InGa4N5 (R3m)

The starting structure is that of GaN (F-43m), with 1/5 of the Ga replaced by In in one ordered arrangement.

How was it computed?
The geometry is from LDA (VASP, 520 eV cutoff) under symmetry constraints. Single-point runs followed with r2SCAN (VASP). Values from the machine-learned potential PET-OMat-S follow a separate relaxation.

Computing times, on virtual CPUs of a shared server
Method | k-points | One run
LDA (VASP) | 9×9×9 | 3.3 min on 2 CPUs
r2SCAN (VASP) | 9×9×9 | 4.8 min on 8 CPUs
PET-OMat-S | n/a | under 1 s on 1 CPU
One run is the wall time to compute the 10-atom cell from scratch, at fixed geometry with those k-points, plus any analysis of its bands, orbitals and charges, which differs between methods.

Where are the atoms?
The crystal is trigonal (R3m). Its primitive cell in extended XYZ format, in Å:
10
Lattice="-1.6085 2.786 0 1.6085 2.786 0 0 -1.8573 -13.2331" pbc="T T T"
N 0 1.857 -12.356
N 0 0 -9.829
N 0 3.715 -7.274
N 0 1.857 -4.72
N 0 0 -2.168
Ga 0 1.857 -10.455
Ga 0 0 -7.901
Ga 0 3.715 -5.346
Ga 0 1.857 -2.79
In 0 0 -0.02

In has 4 N at 2.06 to 2.15 Å; Ga has 4 N at 1.90 to 1.96 Å.

What is known of its stability?
At 0 K, LDA finds no imaginary vibration at the zone centre.

What does the calculation predict?
Property | Method and value
Band gap (eV) | LDA gives 0.77, r2SCAN gives 1.11
Formation energy (eV/atom) | LDA gives −0.631, PET-OMat-S gives −0.357
Volume per atom (Å³) | LDA gives 11.86, PET-OMat-S gives 12.59
Bulk modulus (GPa) | PET-OMat-S gives 151
Harmonic-mean electron mass (m_e) | LDA gives 0.130
Harmonic-mean hole mass (m_e) | LDA gives 0.45
Highest TO phonon at Γ (cm⁻¹) | LDA gives 736, PET-OMat-S gives 688

In LDA the gap is direct; the valence edge is mainly N p; the conduction edge is mainly N s and Ga s. The tight-binding model GFN1-xTB disagrees on the bulk modulus, giving 94 GPa.